Relaxed structures: Cd5ZnS3Se3

One point defect at a time was put into Cd5ZnS3Se3: Cd vacancy (site 2 of 5); Cd vacancy (site 4 of 5). The perfect cell has 24 atoms. Its lattice was held, and the atoms relaxed.

Cd5ZnS3Se3 (Cm), relaxed in r2SCAN:
{"group": "Cm", "cell": {"a": 21.766, "b": 4.186, "c": 6.854, "beta": 90.2}, "sites": [["Cd", "2a", 0.0557, 0.5, 0.0074], ["Cd", "2a", 0.1074, 0, 0.5122], ["Cd", "2a", 0.225, 0, 0.9914], ["Cd", "2a", 0.2806, 0.5, 0.5088], ["Cd", "2a", 0.4459, 0, 0.4954], ["S", "2a", 0.0561, 0.5, 0.3803], ["S", "2a", 0.1117, 0, 0.8839], ["S", "2a", 0.2834, 0.5, 0.8801], ["Se", "2a", 0.2206, 0, 0.3778], ["Se", "2a", 0.3898, 0.5, 0.3474], ["Se", "2a", 0.4387, 0, 0.8818], ["Zn", "2a", 0.3855, 0.5, 0.9887]]}

Cd5ZnS3Se3 (Cm), relaxed in PBEsol:
{"group": "Cm", "cell": {"a": 21.572, "b": 4.151, "c": 6.798, "beta": 90.17}, "sites": [["Cd", "2a", 0.056, 0.5, 0.0078], ["Cd", "2a", 0.1073, 0, 0.5127], ["Cd", "2a", 0.2249, 0, 0.9909], ["Cd", "2a", 0.2804, 0.5, 0.509], ["Cd", "2a", 0.4461, 0, 0.4956], ["S", "2a", 0.0563, 0.5, 0.3802], ["S", "2a", 0.1116, 0, 0.8839], ["S", "2a", 0.2831, 0.5, 0.8799], ["Se", "2a", 0.2205, 0, 0.3773], ["Se", "2a", 0.3898, 0.5, 0.3479], ["Se", "2a", 0.439, 0, 0.8819], ["Zn", "2a", 0.3855, 0.5, 0.9882]]}

A neutral Cd vacancy (site 2 of 5) in Cd5ZnS3Se3 (Cm), 24-atom cell, spin-polarized, relaxed in r2SCAN:
23
Lattice="0.0118 4.1861 6.8543 -0.0118 4.1861 -6.8543 -10.8831 -2.093 -0.0188" pbc="T T T"
S -8.447 2.087 -6.076
Cd -8.422 2.118 -3.499
Cd -1.22 2.163 -3.373
S -9.647 0.023 -2.643
Se -5.93 2.257 -2.628
S -9.704 4.165 -2.642
Se -2.64 4.17 -2.411
Cd -9.658 0 -0.062
Cd -9.674 4.184 -0.066
Cd -5.952 2.073 0.031
Zn -2.537 4.184 0.046
Cd -5.949 6.301 0.023
Zn -2.562 -0.005 0.081
S -4.74 0.001 0.82
S -8.437 2.097 0.785
Se -1.341 2.088 0.793
Se -1.346 6.276 0.806
S -4.731 4.189 0.864
Cd -8.475 2.073 3.358
Cd -4.815 4.193 3.418
Cd -1.249 2.007 3.464
Se -5.968 1.964 4.22
Se -2.375 4.183 4.463

A neutral Cd vacancy (site 2 of 5) in Cd5ZnS3Se3 (Cm), 24-atom cell, spin-polarized, relaxed in PBEsol (doubtful):
23
Lattice="0.0103 4.1508 6.7984 -0.0103 4.1508 -6.7984 -10.7859 -2.0754 -0.0165" pbc="T T T"
S -8.362 2.071 -6.018
Cd -8.331 2.103 -3.459
Cd -1.21 2.174 -3.323
S -9.548 0.026 -2.614
Se -5.84 2.31 -2.643
S -9.608 4.136 -2.611
Se -2.673 4.14 -2.404
Cd -9.563 0.002 -0.051
Cd -9.579 4.149 -0.053
Cd -5.892 2.043 -0.014
Zn -2.517 4.145 0.039
Cd -5.891 6.258 -0.014
Zn -2.556 -0.009 0.089
S -4.712 0 0.845
S -8.352 2.081 0.786
Se -1.326 2.067 0.795
Se -1.33 6.223 0.809
S -4.703 4.151 0.862
Cd -8.373 2.062 3.345
Cd -4.831 4.148 3.406
Cd -1.24 1.973 3.454
Se -5.874 1.856 4.156
Se -2.383 4.151 4.419

A neutral Cd vacancy (site 4 of 5) in Cd5ZnS3Se3 (Cm), 24-atom cell, spin-polarized, relaxed in r2SCAN:
23
Lattice="0.0118 4.1861 6.8543 -0.0118 4.1861 -6.8543 -10.8831 -2.093 -0.0188" pbc="T T T"
S -8.458 2.095 -6.031
Cd -4.857 4.111 -3.515
Cd -1.046 2.12 -3.376
Se -6.285 2.078 -2.664
S -9.565 0.063 -2.603
S -9.616 4.159 -2.606
Se -2.442 4.165 -2.406
Cd -9.613 -0.028 -0.067
Cd -9.617 4.222 -0.072
Cd -6.036 2.091 -0.015
Zn -2.489 0.002 0.069
Zn -2.499 4.181 0.076
Cd -6.042 6.272 0.061
S -4.722 0.004 0.786
S -8.464 2.099 0.832
Se -1.32 2.094 0.813
S -4.727 4.173 0.8
Se -1.325 6.276 0.81
Cd -8.574 2.099 3.388
Cd -4.821 4.243 3.356
Cd -1.094 2.071 3.481
Se -6.046 2.086 4.248
Se -2.391 4.209 4.439

A neutral Cd vacancy (site 4 of 5) in Cd5ZnS3Se3 (Cm), 24-atom cell, spin-polarized, relaxed in PBEsol (doubtful):
23
Lattice="0.0103 4.1508 6.7984 -0.0103 4.1508 -6.7984 -10.7859 -2.0754 -0.0165" pbc="T T T"
S -8.389 2.074 -5.942
Cd -4.828 4.047 -3.466
Cd -1.027 2.101 -3.349
S -9.458 0.101 -2.611
Se -6.297 2.068 -2.633
S -9.496 4.066 -2.607
Se -2.414 4.138 -2.392
Cd -9.498 -0.047 -0.102
Cd -9.503 4.196 -0.099
Cd -5.977 2.074 -0.019
Zn -2.466 -0.001 0.078
Zn -2.474 4.145 0.081
Cd -6.01 6.22 0.065
S -4.687 -0.001 0.795
S -8.393 2.076 0.832
Se -1.288 2.075 0.802
S -4.689 4.145 0.807
Se -1.292 6.223 0.799
Cd -4.799 4.247 3.348
Cd -8.54 2.074 3.379
Cd -1.061 2.067 3.453
Se -6.003 2.072 4.211
Se -2.372 4.175 4.401
